Relaxed structures: YBiSbO4Br

Biaxial strain was applied to YBiSbO4Br in the (001) plane. Positive strain is tensile. The atoms and the rest of the lattice relaxed, so that the only stress is the imposed one.

YBiSbO4Br (I4/mmm), -0.75% biaxial strain in the (001) plane, relaxed in PBEsol:
{"group": "I4/mmm", "cell": {"a": 5.36, "c": 18.073}, "sites": [["Bi", "4e", 0, 0, 0.1419], ["Br", "4d", 0, 0.5, 0.25], ["O", "16m", 0.246, 0.246, 0.4235], ["Sb", "4e", 0, 0, 0.3683], ["Y", "4c", 0, 0.5, 0]]}

YBiSbO4Br (I4/mmm), +0.75% biaxial strain in the (001) plane, relaxed in PBEsol:
{"group": "I4/mmm", "cell": {"a": 5.441, "c": 17.839}, "sites": [["Bi", "4e", 0, 0, 0.1419], ["Br", "4d", 0, 0.5, 0.25], ["O", "16m", 0.2455, 0.2455, 0.4232], ["Sb", "4e", 0, 0, 0.3682], ["Y", "4c", 0, 0.5, 0]]}

YBiSbO4Br (I4/mmm), +1.5% biaxial strain in the (001) plane, relaxed in PBEsol:
{"group": "I4/mmm", "cell": {"a": 5.482, "c": 17.731}, "sites": [["Bi", "4e", 0, 0, 0.1418], ["Br", "4d", 0, 0.5, 0.25], ["O", "16m", 0.2453, 0.2453, 0.423], ["Sb", "4e", 0, 0, 0.3682], ["Y", "4c", 0, 0.5, 0]]}

YBiSbO4Br (I4/mmm), +1.5% biaxial strain in the (001) plane, other dimensions held, relaxed in PBEsol:
{"group": "I4/mmm", "cell": {"a": 5.482, "c": 17.954}, "sites": [["Bi", "4e", 0, 0, 0.1405], ["Br", "4d", 0, 0.5, 0.25], ["O", "16m", 0.2454, 0.2454, 0.4237], ["Sb", "4e", 0, 0, 0.3694], ["Y", "4c", 0, 0.5, 0]]}
